Relaxed structures: CoNiCu2

The amount of Pt in CoNiCu2 was varied, by putting it in place of one Ni atom (next to 4 Co, 6 Cu and 2 Ni) in cells of 24 and 16 atoms. In each cell the atoms and the lattice relaxed.

Pt substituting for Ni (next to 4 Co, 6 Cu and 2 Ni) in CoNiCu2 (Cm), 16.7% Pt, spin-polarized, relaxed in PBE:
24
Lattice="-4.2222 3.7825 -0.023 4.2222 3.7825 0.023 1.4882 0 -8.7413" pbc="T T T"
Co -0.828 2.483 -7.652
Co -0.828 5.082 -7.652
Co 3.393 3.782 -7.592
Cu 1.087 1.277 -6.583
Cu 1.144 3.782 -6.595
Cu 1.087 6.288 -6.583
Pt -1.176 3.782 -5.462
Ni 3.045 2.561 -5.437
Ni 3.045 5.004 -5.437
Cu 0.797 2.505 -4.351
Cu 0.797 5.06 -4.351
Cu 4.951 3.782 -4.318
Co -1.518 2.495 -3.237
Co 2.708 3.782 -3.247
Co -1.518 5.07 -3.237
Ni 0.365 1.26 -2.224
Ni 0.365 3.782 -2.235
Ni 0.365 6.305 -2.224
Cu 2.273 2.529 -1.076
Cu -1.949 3.782 -1.096
Cu 2.273 5.036 -1.076
Cu -0.01 2.523 -0.037
Cu 4.214 3.782 -0.001
Cu -0.01 5.042 -0.037

Pt substituting for Ni (next to 4 Co, 6 Cu and 2 Ni) in CoNiCu2 (Cm), 25% Pt, spin-polarized, relaxed in PBE:
16
Lattice="4.23 1.2649 0.016 -0.0046 5.0749 0.0048 -1.5107 2.5471 8.7621" pbc="T T T"
Co 1.9 1.309 1.11
Co 1.905 3.764 1.105
Cu 3.849 5.053 2.142
Cu 3.822 2.549 2.179
Ni 1.553 2.539 3.309
Pt 1.55 5.075 3.308
Cu -0.701 2.531 4.408
Cu -0.744 5.101 4.443
Co 1.213 3.783 5.541
Co 1.203 6.376 5.549
Ni 3.09 5.073 6.55
Ni 3.088 7.622 6.563
Cu 0.767 5.079 7.668
Cu 0.763 7.62 7.701
Cu 2.708 3.816 8.746
Cu 2.703 6.344 8.733
